Relaxed structures from a DFT study of Ru on Zr's site in ZrO2 (P21/c)

They can include metastable forms and reference structures, such as a clean host or a free molecule. Learned potentials proposed many of the starting structures, and made any amorphous part.

A periodic cell (O48RuZr23, charge -4), relaxed in r2SCAN:
72
Lattice="6.0144 -5.2253 -5.2696 6.0144 5.2253 -5.2696 3.4302 0 10.5104" pbc="T T T"
O 8.527 0.83 -7.068
Zr 10.333 -0.22 -6.807
Zr 7.369 -2.898 -6.372
Zr 7.358 2.435 -6.363
O 9.099 -1.763 -6.133
O 10.862 1.281 -5.36
O 6.197 3.879 -5.287
O 6.293 -1.255 -5.188
O 11.4 -1.292 -5.182
O 8.081 -3.407 -4.472
O 8.068 1.802 -4.41
Zr 9.81 -2.4 -4.195
Zr 12.215 0.275 -3.86
Zr 6.927 0.209 -3.758
O 8.69 -0.809 -3.505
Ru 7.108 -4.804 -3.286
O 5.366 1.364 -2.773
O 10.468 1.353 -2.752
O 5.265 -3.858 -2.701
O 5.877 -1.353 -2.58
O 10.987 -1.347 -2.556
O 5.887 3.89 -2.524
O 2.552 0.836 -1.856
O 7.639 0.769 -1.778
O 12.793 0.811 -1.83
Zr 4.296 -0.253 -1.58
Zr 9.445 -0.223 -1.57
Zr 14.581 -0.22 -1.539
Zr 6.527 -2.956 -1.1
Zr 6.517 2.402 -1.126
O 8.35 3.311 -0.951
O 8.305 -1.893 -0.909
O 3.11 -1.777 -0.877
O 7.356 -4.741 -0.468
O 10.092 1.245 -0.139
O 4.929 1.255 -0.147
O 5.422 -1.247 0.031
O 10.562 -1.255 0.091
O 12.424 1.728 0.775
O 7.219 1.811 0.814
Zr 9.027 2.826 1.043
Zr 8.951 -2.403 1.101
Zr 3.843 -2.34 1.113
O 7.043 -3.065 1.186
Zr 6.038 0.212 1.506
Zr 11.251 0.229 1.504
O 2.718 -0.776 1.672
O 7.908 -0.678 1.695
O 12.958 -0.888 1.791
O 7.855 4.333 1.797
O 9.666 -3.917 2.433
O 4.468 1.362 2.492
O 9.676 1.374 2.486
O 10.111 -1.377 2.71
O 5.024 -1.323 2.687
O 10.172 3.889 2.695
O 6.822 0.891 3.411
Zr 2.982 -0.047 3.613
Zr 8.554 -0.213 3.683
Zr 5.62 -2.801 4.08
Zr 5.602 2.381 4.135
O 7.368 -1.718 4.358
O 7.297 3.511 4.43
O 9.091 -3.843 4.951
O 9.206 1.237 5.107
O 4.051 1.283 5.126
O 4.616 -1.333 5.405
O 6.418 1.727 6.032
Zr 8.207 -2.456 6.308
Zr 8.172 2.888 6.306
Zr 5.231 0.186 6.71
O 6.992 -0.886 7.004

A periodic cell (O96RuZr47, charge -2), relaxed in r2SCAN:
144
Lattice="-4.2916 10.4506 -5.2504 -4.2916 -10.4506 -5.2504 -6.8758 0 10.5295" pbc="T T T"
Ru -7.589 0.13 -8.659
O -8.762 -1.41 -7.729
O -6.919 -4.354 -7.071
O -6.894 0.942 -6.906
Zr -10.304 -0.208 -6.793
Zr -8.113 -2.857 -6.352
Zr -8.136 2.414 -6.365
O -6.385 -1.761 -6.071
O -6.393 3.521 -6.054
O -4.706 -9.016 -5.557
O -4.537 -3.949 -5.37
O -4.529 1.27 -5.374
O -4.532 6.508 -5.371
O -9.693 1.273 -5.345
O -9.197 -1.265 -5.125
O -7.356 -3.491 -4.415
O -7.388 1.785 -4.393
O -7.341 6.983 -4.43
Zr -5.579 -7.675 -4.16
Zr -5.624 -2.39 -4.156
Zr -5.63 2.832 -4.158
Zr -5.567 8.122 -4.166
Zr -10.774 -2.395 -4.147
Zr -8.525 -5.027 -3.719
Zr -3.392 -4.997 -3.732
Zr -8.541 0.229 -3.723
Zr -3.397 0.221 -3.741
Zr -8.526 5.467 -3.726
Zr -3.386 5.454 -3.734
O -6.805 -6.114 -3.434
O -11.943 -0.869 -3.442
O -6.808 -0.861 -3.449
O -6.809 4.363 -3.436
O -5.044 -9.099 -2.71
O -10.111 -3.887 -2.733
O -4.967 -3.875 -2.74
O -10.119 1.346 -2.722
O -4.986 1.343 -2.749
O -4.967 6.559 -2.747
O -4.468 -6.557 -2.518
O -9.627 -1.35 -2.506
O -4.486 -1.343 -2.517
O -9.633 3.881 -2.496
O -4.487 3.876 -2.515
O -7.788 -4.364 -1.796
O -2.633 -4.335 -1.81
O -12.934 0.849 -1.8
O -7.802 0.859 -1.786
O -2.671 0.865 -1.823
O -7.789 6.094 -1.796
Zr -6.052 -5.446 -1.533
Zr -11.209 -0.229 -1.506
Zr -6.057 -0.216 -1.523
Zr -6.053 5.005 -1.526
Zr -8.973 -2.839 -1.095
Zr -3.805 -2.821 -1.091
Zr -8.985 2.396 -1.08
Zr -3.815 2.394 -1.1
Zr -8.963 7.621 -1.086
O -7.235 -6.965 -0.806
O -12.353 -1.784 -0.838
O -7.232 -1.757 -0.82
O -2.103 -1.708 -0.815
O -7.245 3.481 -0.813
O -2.141 3.539 -0.81
O -7.231 8.704 -0.813
O -10.53 -3.98 -0.105
O -5.391 -3.95 -0.111
O -10.548 1.256 -0.096
O -5.407 1.269 -0.115
O -10.547 6.49 -0.096
O -5.392 6.485 -0.109
O -10.062 -6.503 0.132
O -4.92 -6.476 0.123
O -10.034 -1.277 0.115
O -4.916 -1.262 0.119
O -10.074 3.947 0.136
O -4.927 3.956 0.119
O -8.214 -8.702 0.827
O -13.374 -3.481 0.837
O -8.218 -3.492 0.835
O -8.222 1.739 0.833
O -3.087 1.748 0.823
O -8.221 6.962 0.835
O -13.422 1.725 0.878
Zr -6.48 -7.617 1.115
Zr -11.619 -2.402 1.114
Zr -6.484 -2.4 1.11
Zr -11.723 2.786 1.127
Zr -6.491 2.83 1.107
Zr -9.413 0.21 1.54
Zr -4.242 0.22 1.53
Zr -9.42 5.435 1.546
Zr -9.404 -5.023 1.551
O -7.669 -6.104 1.832
O -12.719 -0.904 1.786
O -7.657 -0.865 1.807
O -2.518 -0.872 1.819
O -12.824 4.378 1.835
O -7.676 4.352 1.817
O -10.968 -3.896 2.534
O -5.822 -3.883 2.523
O -10.976 1.332 2.533
O -5.822 1.343 2.511
O -10.981 6.582 2.531
O -5.342 -1.351 2.748
O -10.484 9.11 2.738
O -10.501 -6.594 2.769
O -10.427 -1.36 2.756
O -10.509 3.874 2.768
O -5.349 3.876 2.751
O -8.646 -4.363 3.47
O -8.641 0.873 3.456
O -3.507 0.854 3.462
O -8.666 6.086 3.467
Zr -12.118 -0.24 3.695
Zr -6.914 -0.221 3.733
Zr -6.931 5.006 3.739
Zr -12.065 -5.462 3.759
Zr -6.92 -5.463 3.761
Zr -12.069 5.014 3.754
Zr -9.851 -8.126 4.22
Zr -9.834 -2.831 4.167
Zr -9.845 2.385 4.167
Zr -4.67 2.389 4.153
Zr -9.842 7.66 4.182
O -8.09 -1.745 4.444
O -8.098 3.475 4.448
O -8.115 -6.98 4.466
O -6.243 1.266 5.129
O -10.926 -6.468 5.394
O -10.936 -1.267 5.373
O -5.767 -1.271 5.371
O -10.922 3.965 5.39
O -10.935 9.232 5.356
O -9.083 -3.471 6.092
O -9.076 1.741 6.088
Zr -7.35 -2.38 6.375
Zr -7.339 2.825 6.375
Zr -5.097 0.214 6.774
O -8.536 -0.866 7.074
O -8.529 4.348 7.077
O -6.66 1.315 7.727
Zr -7.76 -0.183 9.017

A periodic cell (O96RuZr47, atomic moments summing to 1.9 μB), relaxed in r2SCAN:
144
Lattice="-4.2916 10.4506 -5.2504 -4.2916 -10.4506 -5.2504 -6.8758 0 10.5295" pbc="T T T"
Ru -7.596 0.158 -8.776
O -9.197 1.308 -8.026
O -8.696 -1.315 -7.76
O -6.92 -4.336 -7.061
O -6.905 0.875 -7.062
Zr -10.335 -0.212 -6.778
Zr -8.118 2.418 -6.356
Zr -8.094 -2.828 -6.337
O -6.366 -1.725 -6.055
O -6.376 3.481 -6.071
O -4.657 -9.063 -5.489
O -4.536 -3.947 -5.364
O -9.684 1.283 -5.375
O -4.538 1.267 -5.366
O -4.527 6.518 -5.366
O -9.202 -1.261 -5.135
O -7.35 -3.478 -4.424
O -7.353 1.734 -4.45
O -7.34 6.98 -4.424
Zr -5.605 -7.644 -4.167
Zr -5.585 8.108 -4.155
Zr -10.776 -2.395 -4.142
Zr -5.618 -2.389 -4.135
Zr -5.63 2.838 -4.146
Zr -8.534 -5.011 -3.717
Zr -3.396 -5.005 -3.727
Zr -8.542 0.222 -3.721
Zr -3.385 0.225 -3.716
Zr -8.536 5.463 -3.719
Zr -3.392 5.459 -3.723
O -6.808 -6.094 -3.436
O -11.957 -0.875 -3.43
O -6.808 -0.867 -3.435
O -6.811 4.36 -3.438
O -10.117 -3.88 -2.725
O -4.959 -3.879 -2.732
O -10.116 1.346 -2.731
O -4.976 1.354 -2.738
O -4.959 6.607 -2.727
O -4.488 -6.578 -2.506
O -9.633 -1.343 -2.5
O -4.481 -1.341 -2.499
O -9.641 3.884 -2.489
O -4.489 3.898 -2.509
O -7.789 -4.351 -1.795
O -2.634 -4.354 -1.803
O -12.946 0.866 -1.794
O -7.794 0.876 -1.799
O -2.657 0.876 -1.811
O -7.791 6.102 -1.798
Zr -6.059 -5.44 -1.521
Zr -11.215 -0.216 -1.509
Zr -6.059 -0.213 -1.514
Zr -6.06 5.017 -1.514
Zr -8.972 -2.827 -1.088
Zr -3.803 -2.826 -1.082
Zr -8.98 2.397 -1.084
Zr -3.826 2.405 -1.096
Zr -8.976 7.62 -1.086
O -7.242 -6.956 -0.8
O -12.379 -1.751 -0.797
O -7.239 -1.74 -0.804
O -2.066 -1.729 -0.807
O -7.25 3.493 -0.806
O -2.123 3.526 -0.808
O -7.233 8.714 -0.812
O -10.551 -3.955 -0.094
O -5.387 -3.95 -0.102
O -10.56 1.265 -0.091
O -5.402 1.273 -0.107
O -10.551 6.486 -0.095
O -5.385 6.497 -0.106
O -10.067 -6.49 0.129
O -4.908 -6.49 0.12
O -10.062 -1.268 0.135
O -4.909 -1.263 0.127
O -10.094 3.938 0.149
O -4.925 3.963 0.124
O -8.213 -8.709 0.824
O -13.37 -3.483 0.837
O -8.221 -3.49 0.837
O -8.224 1.741 0.832
O -3.077 1.747 0.823
O -8.221 6.964 0.831
O -13.47 1.65 0.895
Zr -6.487 -7.615 1.114
Zr -11.637 -2.414 1.109
Zr -6.486 -2.396 1.118
Zr -11.686 2.8 1.144
Zr -6.491 2.835 1.112
Zr -9.405 -5.015 1.548
Zr -9.402 0.22 1.538
Zr -4.248 0.226 1.533
Zr -9.416 5.443 1.543
O -7.681 -6.113 1.847
O -12.852 -0.903 1.848
O -7.674 -0.871 1.822
O -2.509 -0.871 1.831
O -12.843 4.334 1.846
O -7.68 4.355 1.824
O -10.974 -3.886 2.532
O -5.833 -3.884 2.53
O -10.992 1.327 2.537
O -5.821 1.345 2.519
O -10.986 6.571 2.535
O -10.508 -6.584 2.765
O -10.516 -1.347 2.759
O -5.344 -1.342 2.754
O -10.513 3.869 2.761
O -5.349 3.884 2.75
O -10.494 9.109 2.761
O -3.48 0.885 3.449
O -8.658 -4.372 3.476
O -8.66 0.867 3.464
O -8.661 6.104 3.462
Zr -6.919 -0.219 3.742
Zr -6.926 5.014 3.738
Zr -6.933 -5.469 3.768
Zr -12.074 -5.444 3.756
Zr -12.026 -0.231 3.778
Zr -12.069 5.014 3.757
Zr -9.878 -8.098 4.181
Zr -9.83 -2.842 4.176
Zr -9.835 2.398 4.173
Zr -4.68 2.399 4.159
Zr -9.836 7.646 4.176
O -8.105 3.485 4.448
O -8.134 -6.996 4.505
O -8.104 -1.745 4.451
O -6.252 1.27 5.139
O -10.928 -6.474 5.392
O -10.913 -1.268 5.396
O -5.778 -1.271 5.381
O -10.933 3.97 5.394
O -10.893 9.27 5.418
O -9.082 -3.489 6.095
O -9.087 1.751 6.092
Zr -7.355 -2.386 6.381
Zr -7.349 2.835 6.369
Zr -5.104 0.217 6.781
O -8.533 -0.864 7.084
O -8.537 4.358 7.081
O -6.675 1.333 7.747
Zr -7.766 -0.185 9.023

A periodic cell (O96RuZr47, charge +2, atomic moments summing to 1.9 μB), relaxed in r2SCAN:
144
Lattice="-4.2916 10.4506 -5.2504 -4.2916 -10.4506 -5.2504 -6.8758 0 10.5295" pbc="T T T"
Ru -7.686 0.233 -8.942
O -9.18 1.296 -8.05
O -8.706 -1.257 -7.805
O -6.973 0.868 -7.184
O -6.929 -4.348 -7.048
Zr -10.366 -0.225 -6.762
Zr -8.101 -2.814 -6.34
Zr -8.124 2.44 -6.336
O -6.38 -1.705 -6.086
O -6.375 3.474 -6.072
O -4.538 -3.955 -5.366
O -9.685 1.286 -5.39
O -4.548 1.27 -5.369
O -4.521 6.532 -5.355
O -4.487 -9.238 -5.255
O -9.205 -1.26 -5.144
O -7.332 1.708 -4.481
O -7.355 -3.469 -4.439
O -7.349 6.978 -4.417
Zr -5.655 -7.59 -4.146
Zr -10.783 -2.389 -4.134
Zr -5.623 -2.391 -4.138
Zr -5.627 2.844 -4.135
Zr -5.625 8.08 -4.133
Zr -8.556 -4.991 -3.717
Zr -3.394 -5.005 -3.723
Zr -8.539 0.219 -3.724
Zr -3.388 0.222 -3.717
Zr -8.548 5.455 -3.705
Zr -3.397 5.453 -3.713
O -6.818 -6.076 -3.438
O -11.974 -0.867 -3.421
O -6.804 -0.869 -3.436
O -6.815 4.356 -3.433
O -10.126 -3.873 -2.717
O -4.96 -3.876 -2.73
O -10.113 1.347 -2.738
O -4.956 1.355 -2.731
O -4.96 6.619 -2.717
O -4.516 -6.582 -2.5
O -9.633 -1.336 -2.506
O -4.474 -1.341 -2.5
O -9.644 3.886 -2.487
O -4.482 3.902 -2.499
O -2.637 -4.357 -1.802
O -7.796 -4.338 -1.799
O -12.945 0.886 -1.782
O -7.782 0.888 -1.813
O -2.63 0.876 -1.794
O -7.794 6.105 -1.793
Zr -6.075 -5.426 -1.506
Zr -11.206 -0.205 -1.515
Zr -6.057 -0.214 -1.511
Zr -6.064 5.016 -1.504
Zr -8.97 -2.815 -1.088
Zr -3.816 -2.827 -1.086
Zr -8.97 2.397 -1.09
Zr -3.831 2.401 -1.092
Zr -8.986 7.622 -1.084
O -7.252 -6.949 -0.795
O -2.034 -1.758 -0.806
O -12.392 -1.73 -0.784
O -7.243 -1.729 -0.799
O -7.246 3.496 -0.797
O -2.066 3.464 -0.817
O -7.247 8.716 -0.803
O -10.571 -3.931 -0.084
O -5.387 -3.948 -0.099
O -10.56 1.277 -0.093
O -5.395 1.274 -0.099
O -10.556 6.491 -0.094
O -5.394 6.502 -0.1
O -10.075 -6.477 0.134
O -4.909 -6.49 0.127
O -10.071 -1.259 0.132
O -4.906 -1.265 0.129
O -10.085 3.954 0.147
O -4.913 3.962 0.129
O -8.226 -8.71 0.835
O -8.224 -3.484 0.833
O -8.228 1.744 0.834
O -3.064 1.74 0.826
O -8.226 6.975 0.836
O -13.376 -3.463 0.858
O -13.438 1.629 0.88
Zr -6.496 -7.616 1.117
Zr -11.634 -2.429 1.086
Zr -6.492 -2.388 1.121
Zr -11.617 2.837 1.149
Zr -6.491 2.837 1.121
Zr -9.399 -5.003 1.548
Zr -9.404 0.225 1.535
Zr -4.261 0.224 1.542
Zr -9.403 5.453 1.541
O -7.685 -6.109 1.85
O -7.694 -0.877 1.836
O -2.522 -0.875 1.835
O -13.014 -0.806 1.778
O -7.678 4.358 1.833
O -12.849 4.314 1.854
O -10.977 -3.881 2.533
O -5.84 -3.88 2.533
O -11.013 1.339 2.533
O -5.831 1.347 2.536
O -10.985 6.562 2.536
O -10.62 -1.334 2.733
O -10.502 -6.573 2.766
O -5.355 -1.337 2.762
O -10.502 3.877 2.762
O -5.347 3.888 2.756
O -10.506 9.105 2.785
O -3.477 0.902 3.446
O -8.666 -4.364 3.479
O -8.684 0.863 3.467
O -8.656 6.108 3.47
Zr -6.918 5.01 3.743
Zr -12.072 -5.437 3.753
Zr -6.932 -5.45 3.756
Zr -12.058 -0.194 3.779
Zr -6.932 -0.214 3.752
Zr -12.068 5.023 3.76
Zr -9.846 -8.052 4.166
Zr -9.845 -2.832 4.173
Zr -9.83 2.404 4.18
Zr -4.691 2.402 4.172
Zr -9.82 7.619 4.17
O -8.131 -6.995 4.504
O -8.124 -1.739 4.456
O -8.108 3.489 4.457
O -6.271 1.274 5.171
O -10.93 -6.506 5.402
O -10.927 -1.26 5.39
O -5.793 -1.265 5.393
O -10.941 3.973 5.396
O -10.869 9.296 5.458
O -9.091 -3.492 6.091
O -9.098 1.754 6.101
Zr -7.357 -2.401 6.377
Zr -7.358 2.84 6.376
Zr -5.118 0.222 6.801
O -8.536 -0.873 7.092
O -8.536 4.37 7.083
O -6.71 1.352 7.825
Zr -7.79 -0.219 8.997

A periodic cell (O96RuZr47, charge +4), relaxed in r2SCAN:
144
Lattice="-4.2916 10.4506 -5.2504 -4.2916 -10.4506 -5.2504 -6.8758 0 10.5295" pbc="T T T"
Ru -7.679 0.275 -8.967
O -9.154 1.267 -8.102
O -8.735 -1.261 -7.781
O -7.022 0.817 -7.173
O -6.942 -4.342 -7.037
Zr -10.383 -0.229 -6.738
Zr -8.113 -2.809 -6.323
Zr -8.132 2.456 -6.309
O -6.389 -1.702 -6.081
O -6.381 3.46 -6.073
O -4.547 -3.95 -5.355
O -9.692 1.291 -5.397
O -4.561 1.271 -5.358
O -4.486 -9.204 -5.287
O -4.523 6.555 -5.338
O -9.218 -1.262 -5.126
O -7.34 1.709 -4.47
O -7.362 -3.466 -4.425
O -7.363 6.997 -4.391
Zr -5.677 -7.571 -4.167
Zr -10.789 -2.386 -4.113
Zr -5.626 -2.395 -4.124
Zr -5.638 2.85 -4.125
Zr -5.652 8.069 -4.098
Zr -8.573 -4.988 -3.71
Zr -3.401 -5.002 -3.713
Zr -8.544 0.216 -3.716
Zr -3.411 0.232 -3.714
Zr -8.562 5.455 -3.69
Zr -3.419 5.457 -3.696
O -6.828 -6.066 -3.435
O -11.996 -0.867 -3.393
O -6.809 -0.871 -3.424
O -6.827 4.364 -3.428
O -10.133 -3.867 -2.699
O -4.961 -3.878 -2.717
O -10.12 1.346 -2.731
O -4.972 1.364 -2.721
O -4.978 6.62 -2.696
O -4.533 -6.607 -2.504
O -9.646 -1.329 -2.494
O -4.474 -1.337 -2.487
O -9.652 3.891 -2.484
O -4.495 3.912 -2.494
O -2.64 -4.354 -1.785
O -7.8 -4.33 -1.79
O -7.789 0.89 -1.802
O -2.646 0.892 -1.796
O -7.806 6.117 -1.779
O -12.961 0.906 -1.747
Zr -6.081 -5.417 -1.5
Zr -11.214 -0.191 -1.502
Zr -6.06 -0.208 -1.502
Zr -6.076 5.028 -1.49
Zr -8.974 -2.804 -1.081
Zr -3.818 -2.819 -1.074
Zr -8.974 2.402 -1.09
Zr -3.856 2.415 -1.089
Zr -9.006 7.632 -1.071
O -7.265 -6.935 -0.78
O -12.415 -1.705 -0.752
O -7.247 -1.72 -0.784
O -2.005 -1.746 -0.78
O -7.256 3.502 -0.788
O -2.08 3.478 -0.819
O -7.266 8.735 -0.78
O -10.584 -3.914 -0.068
O -5.384 -3.943 -0.089
O -10.578 1.293 -0.08
O -5.404 1.282 -0.086
O -10.566 6.503 -0.079
O -5.409 6.51 -0.08
O -10.084 -6.465 0.135
O -4.913 -6.491 0.13
O -4.908 -1.26 0.141
O -10.08 -1.249 0.139
O -4.923 3.965 0.133
O -10.083 3.97 0.153
O -8.233 -8.716 0.846
O -8.228 -3.481 0.84
O -3.062 1.739 0.823
O -8.243 1.752 0.844
O -8.236 6.987 0.849
O -13.391 -3.433 0.887
O -13.486 1.626 0.92
Zr -6.505 -7.616 1.126
Zr -11.621 -2.436 1.092
Zr -6.495 -2.384 1.134
Zr -6.5 2.842 1.132
Zr -11.579 2.87 1.159
Zr -9.412 0.231 1.544
Zr -9.404 5.467 1.548
Zr -9.403 -4.995 1.552
Zr -4.277 0.232 1.551
O -7.708 -0.875 1.849
O -13.052 -0.787 1.779
O -7.683 4.371 1.841
O -7.7 -6.117 1.867
O -2.533 -0.865 1.85
O -12.868 4.29 1.871
O -10.981 -3.875 2.542
O -5.852 -3.876 2.548
O -11.05 1.342 2.539
O -5.841 1.351 2.549
O -10.993 6.565 2.549
O -10.647 -1.326 2.737
O -10.517 -6.558 2.758
O -5.367 -1.324 2.777
O -10.501 3.887 2.765
O -5.354 3.894 2.761
O -10.526 9.117 2.837
O -3.473 0.927 3.447
O -8.671 -4.358 3.485
O -8.707 0.868 3.475
O -8.656 6.122 3.485
Zr -12.086 -5.412 3.753
Zr -6.937 -5.438 3.764
Zr -12.056 -0.195 3.808
Zr -6.946 -0.205 3.769
Zr -12.076 5.031 3.772
Zr -6.913 5.015 3.75
Zr -9.871 -8.003 4.131
Zr -9.852 -2.83 4.185
Zr -9.843 2.415 4.193
Zr -4.704 2.412 4.18
Zr -9.817 7.609 4.176
O -8.142 -6.989 4.531
O -8.138 -1.731 4.47
O -8.119 3.496 4.456
O -6.28 1.285 5.179
O -10.931 -6.497 5.396
O -10.935 -1.257 5.398
O -5.81 -1.259 5.421
O -10.958 3.988 5.401
O -10.837 9.359 5.554
O -9.094 -3.498 6.1
O -9.113 1.768 6.108
Zr -7.37 -2.396 6.393
Zr -7.372 2.85 6.37
Zr -5.135 0.227 6.818
O -8.548 -0.857 7.097
O -8.548 4.392 7.079
O -6.721 1.369 7.818
Zr -7.821 -0.186 8.987

A periodic cell (O96RuZr47, charge -4), relaxed in r2SCAN:
144
Lattice="-4.2916 10.4506 -5.2504 -4.2916 -10.4506 -5.2504 -6.8758 0 10.5295" pbc="T T T"
Ru -7.509 0.429 -8.507
O -8.727 -1.325 -7.755
O -6.96 -4.411 -7.058
Zr -5.62 -0.043 -6.863
Zr -10.286 -0.219 -6.777
Zr -8.084 -2.813 -6.371
Zr -8.091 2.26 -6.341
O -6.264 -1.906 -6.162
O -6.338 3.345 -6.109
O -7.234 0.509 -5.663
O -4.668 -9.065 -5.529
O -4.529 -3.987 -5.366
O -4.552 6.469 -5.369
O -9.763 1.281 -5.327
O -4.551 1.282 -5.335
O -9.217 -1.296 -5.142
O -7.358 -3.483 -4.43
Zr -5.542 -7.675 -4.16
Zr -5.59 -2.409 -4.164
Zr -5.566 8.134 -4.173
Zr -10.759 -2.387 -4.148
Zr -5.691 2.812 -4.107
O -7.607 2.176 -3.994
Zr -8.402 0.271 -3.819
Zr -8.516 -5.02 -3.727
Zr -3.384 -5.024 -3.734
Zr -3.415 0.198 -3.741
Zr -3.405 5.448 -3.741
Zr -8.521 5.46 -3.743
O -6.798 -6.119 -3.45
O -11.946 -0.866 -3.457
O -6.689 4.557 -3.524
O -6.772 -0.91 -3.418
O -5.059 -9.079 -2.671
O -10.115 -3.895 -2.74
O -4.953 -3.884 -2.745
O -10.126 1.349 -2.719
O -5.005 1.326 -2.731
O -4.946 6.615 -2.738
O -4.453 -6.567 -2.548
O -9.62 -1.359 -2.525
O -4.482 -1.35 -2.475
O -9.635 3.906 -2.513
O -4.499 3.859 -2.509
O -7.784 -4.368 -1.805
O -2.652 -4.394 -1.763
O -12.931 0.845 -1.808
O -7.815 0.78 -1.752
O -2.669 0.863 -1.821
O -7.807 6.076 -1.782
Zr -6.027 -5.472 -1.547
Zr -11.18 -0.223 -1.531
Zr -6.059 -0.24 -1.494
Zr -6.044 5.036 -1.535
Zr -8.985 -2.842 -1.103
Zr -3.813 -2.829 -1.08
Zr -8.963 2.372 -1.132
Zr -3.809 2.385 -1.094
Zr -8.969 7.624 -1.086
O -12.358 -1.782 -0.851
O -7.215 3.461 -0.874
O -7.244 -6.962 -0.815
O -7.231 -1.785 -0.81
O -2.15 -1.693 -0.817
O -2.118 3.51 -0.817
O -7.244 8.7 -0.82
O -10.55 -3.967 -0.104
O -5.401 -3.952 -0.111
O -10.546 1.264 -0.099
O -5.395 1.266 -0.103
O -10.555 6.496 -0.099
O -5.389 6.488 -0.118
O -10.075 -6.495 0.128
O -4.926 -6.457 0.081
O -10.046 -1.269 0.107
O -4.931 -1.261 0.142
O -10.064 3.956 0.116
O -4.923 3.957 0.12
O -8.225 -8.681 0.838
O -8.232 -3.485 0.835
O -3.086 -3.416 0.845
O -8.23 1.749 0.816
O -3.07 1.745 0.829
O -13.404 1.814 0.832
O -8.229 6.966 0.837
O -13.401 -3.461 0.856
Zr -6.45 -7.617 1.111
Zr -6.499 -2.398 1.116
Zr -11.671 -2.324 1.139
Zr -11.688 2.809 1.113
Zr -6.502 2.824 1.093
Zr -4.232 0.225 1.542
Zr -9.426 5.438 1.542
Zr -9.423 -4.999 1.553
Zr -9.462 0.21 1.564
O -12.766 -0.772 1.713
O -7.677 -6.086 1.816
O -7.677 -0.856 1.804
O -2.508 -0.862 1.825
O -12.794 4.399 1.826
O -7.674 4.359 1.795
O -11.006 -3.877 2.533
O -5.823 -3.871 2.52
O -5.826 1.348 2.507
O -10.995 6.575 2.541
O -11.011 1.364 2.552
O -10.466 -1.338 2.741
O -5.354 3.874 2.747
O -10.47 9.108 2.706
O -10.511 -6.586 2.751
O -5.354 -1.343 2.751
O -10.496 3.882 2.772
O -8.652 0.888 3.446
O -8.669 -4.336 3.465
O -3.514 0.85 3.469
O -8.67 6.069 3.464
Zr -12.077 -5.46 3.747
Zr -6.938 -5.446 3.738
Zr -6.93 -0.216 3.725
Zr -6.938 5.004 3.739
Zr -12.078 4.978 3.772
Zr -9.845 -8.117 4.191
Zr -9.897 -2.776 4.16
Zr -9.883 2.369 4.186
Zr -4.666 2.394 4.154
Zr -9.855 7.66 4.176
O -8.104 -6.97 4.431
O -8.107 -1.738 4.438
O -8.111 3.469 4.441
O -6.249 1.267 5.124
O -10.987 9.112 5.251
O -10.911 -6.483 5.369
O -5.778 -1.265 5.356
O -10.933 3.956 5.397
O -10.87 -1.333 5.482
O -9.084 -3.478 6.105
O -9.076 1.719 6.082
Zr -7.365 -2.389 6.365
Zr -7.353 2.824 6.358
Zr -5.098 0.218 6.768
O -8.525 -0.864 7.078
O -8.539 4.348 7.059
O -6.665 1.323 7.728
Zr -7.754 -0.205 9.009
